Relaxed structures: Sr3HfNb2O9

One point defect at a time was put into Sr3HfNb2O9: O vacancy (site 2 of 4); Sr vacancy (site 1 of 2). The perfect cell has 30 atoms. Its lattice was held, and the atoms relaxed.

Sr3HfNb2O9 (P4/mmm), relaxed in r2SCAN+rVV10:
{"group": "P4/mmm", "cell": {"a": 4.049, "c": 12.192}, "sites": [["Hf", "1a", 0, 0, 0], ["Nb", "2g", 0, 0, 0.3362], ["O", "1b", 0, 0, 0.5], ["O", "2f", 0, 0.5, 0], ["O", "2g", 0, 0, 0.1693], ["O", "4i", 0, 0.5, 0.3356], ["Sr", "1d", 0.5, 0.5, 0.5], ["Sr", "2h", 0.5, 0.5, 0.1687]]}

A neutral O vacancy (site 2 of 4) in Sr3HfNb2O9 (P4/mmm), 30-atom cell, relaxed in r2SCAN:
{"group": "Fmmm", "cell": {"a": 8.119, "b": 8.119, "c": 24.451}, "sites": [["Hf", "8g", 0.245, 0, 0], ["Nb", "16n", 0.2493, 0, 0.1681], ["O", "4b", 0, 0, 0.5], ["O", "8d", 0.25, 0, 0.25], ["O", "8e", 0.25, 0.25, 0], ["O", "8i", 0, 0, 0.1687], ["O", "8i", 0, 0, 0.3328], ["O", "16j", 0.25, 0.25, 0.1677], ["O", "16n", 0.2451, 0, 0.0842], ["Sr", "8c", 0, 0.25, 0.25], ["Sr", "16m", 0, 0.2456, 0.4147]]}

A neutral O vacancy (site 2 of 4) in Sr3HfNb2O9 (P4/mmm), 30-atom cell, relaxed in PBEsol:
{"group": "Fmmm", "cell": {"a": 8.086, "b": 8.086, "c": 24.339}, "sites": [["Hf", "8g", 0.2451, 0, 0], ["Nb", "16n", 0.2494, 0, 0.1681], ["O", "4b", 0, 0, 0.5], ["O", "8d", 0.25, 0, 0.25], ["O", "8e", 0.25, 0.25, 0], ["O", "8i", 0, 0, 0.1688], ["O", "8i", 0, 0, 0.333], ["O", "16j", 0.25, 0.25, 0.1677], ["O", "16n", 0.2437, 0, 0.0843], ["Sr", "8c", 0, 0.25, 0.25], ["Sr", "16m", 0, 0.2462, 0.4144]]}

A neutral O vacancy (site 2 of 4) in Sr3HfNb2O9 (P4/mmm), 30-atom cell, relaxed in r2SCAN+rVV10:
{"group": "Fmmm", "cell": {"a": 8.099, "b": 8.099, "c": 24.385}, "sites": [["Hf", "8g", 0.2443, 0, 0], ["Nb", "16n", 0.2492, 0, 0.1681], ["O", "4b", 0, 0, 0.5], ["O", "8d", 0.25, 0, 0.25], ["O", "8e", 0.25, 0.25, 0], ["O", "8i", 0, 0, 0.1687], ["O", "8i", 0, 0, 0.3329], ["O", "16j", 0.25, 0.25, 0.1677], ["O", "16n", 0.245, 0, 0.0842], ["Sr", "8c", 0, 0.25, 0.25], ["Sr", "16m", 0, 0.2449, 0.4148]]}

A neutral Sr vacancy (site 1 of 2) in Sr3HfNb2O9 (P4/mmm), 30-atom cell, relaxed in r2SCAN:
{"group": "I4mm", "cell": {"a": 5.741, "c": 24.451}, "sites": [["Hf", "4b", 0, 0.5, 0.4965], ["Nb", "4b", 0, 0.5, 0.1667], ["Nb", "4b", 0, 0.5, 0.3332], ["O", "4b", 0, 0.5, 0.0876], ["O", "4b", 0, 0.5, 0.2497], ["O", "4b", 0, 0.5, 0.4133], ["O", "8c", 0.2436, 0.2436, 0.0071], ["O", "8c", 0.2437, 0.2437, 0.8288], ["O", "8c", 0.25, 0.25, 0.1694], ["Sr", "2a", 0, 0, 0.0783], ["Sr", "2a", 0, 0, 0.2533], ["Sr", "2a", 0, 0, 0.5753], ["Sr", "2a", 0, 0, 0.75], ["Sr", "2a", 0, 0, 0.9124]]}

A neutral Sr vacancy (site 1 of 2) in Sr3HfNb2O9 (P4/mmm), 30-atom cell, relaxed in PBEsol:
{"group": "I4mm", "cell": {"a": 5.717, "c": 24.339}, "sites": [["Hf", "4b", 0, 0.5, 0.4965], ["Nb", "4b", 0, 0.5, 0.1667], ["Nb", "4b", 0, 0.5, 0.3329], ["O", "4b", 0, 0.5, 0.0875], ["O", "4b", 0, 0.5, 0.2497], ["O", "4b", 0, 0.5, 0.4132], ["O", "8c", 0.2436, 0.2436, 0.8288], ["O", "8c", 0.244, 0.244, 0.0078], ["O", "8c", 0.25, 0.25, 0.1697], ["Sr", "2a", 0, 0, 0.0777], ["Sr", "2a", 0, 0, 0.253], ["Sr", "2a", 0, 0, 0.575], ["Sr", "2a", 0, 0, 0.7496], ["Sr", "2a", 0, 0, 0.9107]]}

A neutral Sr vacancy (site 1 of 2) in Sr3HfNb2O9 (P4/mmm), 30-atom cell, relaxed in r2SCAN+rVV10:
{"group": "I4mm", "cell": {"a": 5.727, "c": 24.385}, "sites": [["Hf", "4b", 0, 0.5, 0.4966], ["Nb", "4b", 0, 0.5, 0.1666], ["Nb", "4b", 0, 0.5, 0.3332], ["O", "4b", 0, 0.5, 0.0874], ["O", "4b", 0, 0.5, 0.2496], ["O", "4b", 0, 0.5, 0.4133], ["O", "8c", 0.2435, 0.2435, 0.0072], ["O", "8c", 0.2438, 0.2438, 0.8287], ["O", "8c", 0.25, 0.25, 0.1693], ["Sr", "2a", 0, 0, 0.0786], ["Sr", "2a", 0, 0, 0.2532], ["Sr", "2a", 0, 0, 0.5757], ["Sr", "2a", 0, 0, 0.75], ["Sr", "2a", 0, 0, 0.9128]]}
